Crystal record: Cd4SnSe5 (R-3m)

This crystal was built from Pb4SnS5 (Cm; itself made from PbS by substitution) by replacing Pb by Cd, then replacing S by Se.

Method
Structure relaxed by r2SCAN in the program VASP. Relaxed separately: PBEsol (VASP) and the machine-learned potential PET-OMat-S.

Computing times, on virtual CPUs of a shared Intel Xeon server
Method | k-points | One run
r2SCAN (VASP) | 9×9×9 | 4.4 min on 8 CPUs
PBEsol (VASP) | 9×9×9 | 3.1 min on 4 CPUs
TPSS (VASP) | 9×9×9 | 9.3 min on 6 CPUs
PET-OMat-S | n/a | under 1 s on 1 CPU
One run is the wall time to compute the 10-atom cell from scratch, at fixed geometry with those k-points, plus any analysis of its bands, orbitals and charges, which differs between methods.

A machine-learned potential finds that this structure, once disturbed, distorts and gains at least 21 meV per atom. The density of states is a broadened average over interpolated bands, and can be 20% or more from the value at the Fermi level itself.

Structure
The crystal is trigonal (R-3m). Its primitive cell in JSON:
{"lattice_angstrom": [[3.5254, -2.0354, -0.0006], [3.5254, 2.0354, -0.0006], [-2.3473, 0.0, 16.5905]], "species": ["Se", "Se", "Se", "Se", "Se", "Sn", "Cd", "Cd", "Cd", "Cd"], "fractional": [[0.268, 0.268, 0.8927], [0.8689, 0.8689, 0.6956], [0.4699, 0.4699, 0.4984], [0.0716, 0.0716, 0.3037], [0.6662, 0.6662, 0.0874], [0.3689, 0.3689, 0.1956], [0.9664, 0.9664, 0.9881], [0.5681, 0.5681, 0.793], [0.1698, 0.1698, 0.5981], [0.7714, 0.7714, 0.403]]}

Properties
Formation energy (eV/atom): r2SCAN gives −0.603, PBEsol gives −0.476, PET-OMat-S gives −0.471
Volume per atom (Å³): r2SCAN gives 23.81, PBEsol gives 23.07, PET-OMat-S gives 24.55
Bulk modulus (GPa): PET-OMat-S gives 56
Density of states at E_F (states/eV per atom): r2SCAN gives 0.10, PBEsol gives 0.13

It has no band gap in r2SCAN.

Stability
At 0 K, PET-OMat-S finds it unstable, with imaginary vibration at the zone centre (down to 27i cm⁻¹).